Relaxed structures: VSe

In VSe, one V atom in 18 was replaced by P or Rh. All runs used one cell of 36 atoms, in which the atoms and the lattice relaxed.

P substituting for V in VSe (P63/mmc), 1 in 18, spin-polarized, not the ground state, relaxed in r2SCAN (VASP):
{"group": "R3m", "cell": {"a": 11.417, "c": 18.591}, "sites": [["P", "3a", 0, 0, 0.9606], ["Se", "9b", 0.0964, 0.5482, 0.584], ["Se", "9b", 0.1099, 0.5549, 0.9187], ["Se", "9b", 0.1105, 0.221, 0.5855], ["Se", "9b", 0.2194, 0.4388, 0.7546], ["Se", "9b", 0.2203, 0.1101, 0.7535], ["Se", "9b", 0.2217, 0.1108, 0.4176], ["V", "3a", 0, 0, 0.1592], ["V", "3a", 0, 0, 0.3316], ["V", "3a", 0, 0, 0.5002], ["V", "3a", 0, 0, 0.669], ["V", "3a", 0, 0, 0.836], ["V", "18c", 0.0013, 0.3319, 0.6693], ["V", "18c", 0.0016, 0.3335, 0.1676]]}

P substituting for V in VSe (P63/mmc), 1 in 18, spin-polarized, not the ground state, relaxed in PBEsol (VASP):
{"group": "R3m", "cell": {"a": 11.039, "c": 17.305}, "sites": [["P", "3a", 0, 0, 0.9735], ["Se", "9b", 0.0935, 0.5468, 0.5804], ["Se", "9b", 0.1081, 0.554, 0.9185], ["Se", "9b", 0.1103, 0.5552, 0.2517], ["Se", "9b", 0.2182, 0.1091, 0.4158], ["Se", "9b", 0.2197, 0.1099, 0.7527], ["Se", "9b", 0.2205, 0.1102, 0.0865], ["V", "3a", 0, 0, 0.1728], ["V", "3a", 0, 0, 0.3294], ["V", "3a", 0, 0, 0.5037], ["V", "3a", 0, 0, 0.6632], ["V", "3a", 0, 0, 0.843], ["V", "18c", 0, 0.3324, 0.6687], ["V", "18c", 0.006, 0.3359, 0.1662]]}

Rh substituting for V in VSe (P63/mmc), 1 in 18, spin-polarized, not the ground state, relaxed in r2SCAN (VASP):
{"group": "R-3m", "cell": {"a": 11.391, "c": 18.371}, "sites": [["Rh", "3a", 0, 0, 0], ["Se", "18h", 0.1092, 0.5546, 0.5828], ["Se", "18h", 0.1109, 0.2218, 0.2499], ["Se", "18h", 0.1111, 0.2222, 0.5835], ["V", "3b", 0, 0, 0.5], ["V", "6c", 0, 0, 0.1609], ["V", "6c", 0, 0, 0.3317], ["V", "18f", 0, 0.3318, 0], ["V", "18g", 0, 0.3348, 0.5]]}

Rh substituting for V in VSe (P63/mmc), 1 in 18, spin-polarized, not the ground state, relaxed in PBEsol (VASP):
{"group": "R-3m", "cell": {"a": 10.938, "c": 17.326}, "sites": [["Rh", "3a", 0, 0, 0], ["Se", "18h", 0.109, 0.5545, 0.5846], ["Se", "18h", 0.1105, 0.5553, 0.2494], ["Se", "18h", 0.1106, 0.2212, 0.2493], ["V", "3b", 0, 0, 0.5], ["V", "6c", 0, 0, 0.1664], ["V", "6c", 0, 0, 0.3322], ["V", "18f", 0, 0.3355, 0], ["V", "18g", 0, 0.337, 0.5]]}
